Relaxed structures: ScGeSe

The amount of Y in ScGeSe was varied, by putting it in place of one Sc atom in cells of 24 and 12 atoms. In each cell the atoms and the lattice relaxed.

ScGeSe (P4/nmm), relaxed in LDA (GPAW):
{"group": "P4/nmm", "origin": 2, "cell": {"a": 3.636, "c": 8.295}, "sites": [["Ge", "2a", 0.25, 0.75, 0], ["Sc", "2c", 0.25, 0.25, 0.7202], ["Se", "2c", 0.25, 0.25, 0.376]]}

ScGeSe (P4/nmm), relaxed in r2SCAN+SOC (our DFT code):
{"group": "P4/nmm", "origin": 2, "cell": {"a": 3.694, "c": 8.627}, "sites": [["Ge", "2a", 0.25, 0.75, 0], ["Sc", "2c", 0.25, 0.25, 0.7181], ["Se", "2c", 0.25, 0.25, 0.377]]}

ScGeSe (P4/nmm), relaxed in HSE06 (our DFT code):
{"group": "P4/nmm", "origin": 2, "cell": {"a": 3.689, "c": 8.594}, "sites": [["Ge", "2a", 0.25, 0.75, 0], ["Sc", "2c", 0.25, 0.25, 0.7169], ["Se", "2c", 0.25, 0.25, 0.3789]]}

ScGeSe (P4/nmm), relaxed in HISS (our DFT code):
{"group": "P4/nmm", "origin": 2, "cell": {"a": 3.678, "c": 8.604}, "sites": [["Ge", "2a", 0.25, 0.75, 0], ["Sc", "2c", 0.25, 0.25, 0.7168], ["Se", "2c", 0.25, 0.25, 0.3784]]}

Y substituting for Sc in ScGeSe (P4/nmm), 12.5% Y, relaxed in r2SCAN (our DFT code):
{"group": "I4mm", "cell": {"a": 7.436, "c": 17.365}, "sites": [["Ge", "8d", 0, 0.2508, 0.5002], ["Ge", "8d", 0, 0.2541, 0.9977], ["Sc", "2a", 0, 0, 0.6401], ["Sc", "4b", 0, 0.5, 0.1409], ["Sc", "8c", 0.2494, 0.2494, 0.8591], ["Se", "2a", 0, 0, 0.3149], ["Se", "2a", 0, 0, 0.8149], ["Se", "4b", 0, 0.5, 0.3113], ["Se", "8c", 0.2442, 0.2442, 0.6894], ["Y", "2a", 0, 0, 0.1404]]}

Y substituting for Sc in ScGeSe (P4/nmm), 12.5% Y, relaxed in PBEsol (our DFT code):
{"group": "I4mm", "cell": {"a": 7.377, "c": 16.97}, "sites": [["Ge", "8d", 0, 0.2505, 0.5002], ["Ge", "8d", 0, 0.2532, 0.9974], ["Sc", "2a", 0, 0, 0.6394], ["Sc", "4b", 0, 0.5, 0.1403], ["Sc", "8c", 0.2496, 0.2496, 0.8595], ["Se", "2a", 0, 0, 0.3155], ["Se", "2a", 0, 0, 0.8146], ["Se", "4b", 0, 0.5, 0.3109], ["Se", "8c", 0.2441, 0.2441, 0.6897], ["Y", "2a", 0, 0, 0.1405]]}

Y substituting for Sc in ScGeSe (P4/nmm), 12.5% Y, relaxed in r2SCAN+SOC (our DFT code):
{"group": "I4mm", "cell": {"a": 7.436, "c": 17.365}, "sites": [["Ge", "8d", 0, 0.2508, 0.5002], ["Ge", "8d", 0, 0.2541, 0.9976], ["Sc", "2a", 0, 0, 0.64], ["Sc", "4b", 0, 0.5, 0.1409], ["Sc", "8c", 0.2494, 0.2494, 0.8591], ["Se", "2a", 0, 0, 0.315], ["Se", "2a", 0, 0, 0.8149], ["Se", "4b", 0, 0.5, 0.3113], ["Se", "8c", 0.2442, 0.2442, 0.6894], ["Y", "2a", 0, 0, 0.1404]]}

Y substituting for Sc in ScGeSe (P4/nmm), 12.5% Y, relaxed in HSE06 (our DFT code):
{"group": "I4mm", "cell": {"a": 7.425, "c": 17.311}, "sites": [["Ge", "8d", 0, 0.2505, 0.5004], ["Ge", "8d", 0, 0.2539, 0.9975], ["Sc", "2a", 0, 0, 0.642], ["Sc", "4b", 0, 0.5, 0.1416], ["Sc", "8c", 0.2493, 0.2493, 0.8583], ["Se", "2a", 0, 0, 0.3141], ["Se", "2a", 0, 0, 0.8129], ["Se", "4b", 0, 0.5, 0.3103], ["Se", "8c", 0.2446, 0.2446, 0.6904], ["Y", "2a", 0, 0, 0.1407]]}

Y substituting for Sc in ScGeSe (P4/nmm), 12.5% Y, relaxed in HISS (our DFT code):
{"group": "I4mm", "cell": {"a": 7.407, "c": 17.324}, "sites": [["Ge", "8d", 0, 0.2506, 0.5003], ["Ge", "8d", 0, 0.2544, 0.9976], ["Sc", "2a", 0, 0, 0.6424], ["Sc", "4b", 0, 0.5, 0.1417], ["Sc", "8c", 0.2492, 0.2492, 0.8582], ["Se", "2a", 0, 0, 0.3139], ["Se", "2a", 0, 0, 0.8131], ["Se", "4b", 0, 0.5, 0.3104], ["Se", "8c", 0.2446, 0.2446, 0.6903], ["Y", "2a", 0, 0, 0.1406]]}

Y substituting for Sc in ScGeSe (P4/nmm), 12.5% Y, relaxed in LDA (CP2K):
{"group": "I4mm", "cell": {"a": 7.32, "c": 16.781}, "sites": [["Ge", "8d", 0, 0.2506, 0.5002], ["Ge", "8d", 0, 0.2535, 0.9974], ["Sc", "2a", 0, 0, 0.6388], ["Sc", "4b", 0, 0.5, 0.1399], ["Sc", "8c", 0.2497, 0.2497, 0.8598], ["Se", "2a", 0, 0, 0.316], ["Se", "2a", 0, 0, 0.8153], ["Se", "4b", 0, 0.5, 0.3113], ["Se", "8c", 0.244, 0.244, 0.6893], ["Y", "2a", 0, 0, 0.1403]]}

Y substituting for Sc in ScGeSe (P4/nmm), 25% Y, relaxed in r2SCAN (our DFT code):
12
Lattice="-3.7465 3.7465 0 -3.7465 -3.7465 0 0 -3.7465 8.7222" pbc="T T T"
Y -5.62 0 2.442
Sc -1.873 0 2.476
Se -3.747 -1.873 3.334
Se -3.747 1.873 3.334
Se -5.62 -3.747 5.46
Se -1.873 -3.747 5.496
Sc -3.747 -5.62 6.254
Sc -3.747 -1.873 6.254
Ge -1.873 -5.599 8.682
Ge -3.726 -3.747 8.682
Ge -0.021 -3.747 8.682
Ge -1.873 -1.894 8.682

Y substituting for Sc in ScGeSe (P4/nmm), 25% Y, relaxed in PBEsol (our DFT code):
12
Lattice="-3.7168 3.7168 0 -3.7168 -3.7168 0 0 -3.7168 8.5135" pbc="T T T"
Y -5.575 0 2.381
Sc -1.858 0 2.395
Se -3.717 -1.858 3.257
Se -3.717 1.858 3.257
Se -5.575 -3.717 5.322
Se -1.858 -3.717 5.381
Sc -3.717 -5.575 6.115
Sc -3.717 -1.858 6.115
Ge -3.703 -3.717 8.471
Ge -1.858 -1.872 8.471
Ge -5.575 -1.845 8.471
Ge -3.731 0 8.471

Y substituting for Sc in ScGeSe (P4/nmm), 25% Y, relaxed in LDA (GPAW):
12
Lattice="-3.6819 3.6819 0 -3.6819 -3.6819 0 0 -3.6819 8.4087" pbc="T T T"
Y -5.523 0 2.349
Sc -1.841 0 2.358
Se -3.682 -1.841 3.214
Se -3.682 1.841 3.214
Se -5.523 -3.682 5.261
Se -1.841 -3.682 5.321
Sc -3.682 -5.523 6.044
Sc -3.682 -1.841 6.044
Ge -3.669 -3.682 8.366
Ge -1.841 -1.854 8.366
Ge -5.523 -1.828 8.366
Ge -3.695 0 8.366

Y substituting for Sc in ScGeSe (P4/nmm), 25% Y, relaxed in r2SCAN+SOC (our DFT code):
12
Lattice="-3.7466 3.7466 0 -3.7466 -3.7466 0 0 -3.7466 8.7204" pbc="T T T"
Y -5.62 0 2.44
Sc -1.873 0 2.475
Se -3.747 -1.873 3.333
Se -3.747 1.873 3.333
Se -5.62 -3.747 5.46
Se -1.873 -3.747 5.493
Sc -3.747 -5.62 6.253
Sc -3.747 -1.873 6.253
Ge -1.873 -5.598 8.68
Ge -3.725 -3.747 8.68
Ge -0.022 -3.747 8.68
Ge -1.873 -1.895 8.68

Y substituting for Sc in ScGeSe (P4/nmm), 25% Y, relaxed in HSE06 (our DFT code):
12
Lattice="-3.7392 3.7392 0 -3.7392 -3.7392 0 0 -3.7392 8.6942" pbc="T T T"
Y -5.609 0 2.443
Sc -1.87 0 2.481
Se -3.739 -1.87 3.338
Se -3.739 1.87 3.338
Se -5.609 -3.739 5.42
Se -1.87 -3.739 5.465
Sc -3.739 -5.609 6.224
Sc -3.739 -1.87 6.224
Ge -1.87 -5.589 8.655
Ge -3.72 -3.739 8.655
Ge -0.02 -3.739 8.655
Ge -1.87 -1.889 8.655

Y substituting for Sc in ScGeSe (P4/nmm), 25% Y, relaxed in HISS (our DFT code):
12
Lattice="-3.7281 3.7281 0 -3.7281 -3.7281 0 0 -3.7281 8.7076" pbc="T T T"
Y -5.592 0 2.447
Sc -1.864 0 2.487
Se -3.728 -1.864 3.34
Se -3.728 1.864 3.34
Se -5.592 -3.728 5.428
Se -1.864 -3.728 5.475
Sc -3.728 -5.592 6.232
Sc -3.728 -1.864 6.232
Ge -1.864 -5.573 8.669
Ge -3.709 -3.728 8.669
Ge -0.019 -3.728 8.669
Ge -1.864 -1.884 8.669
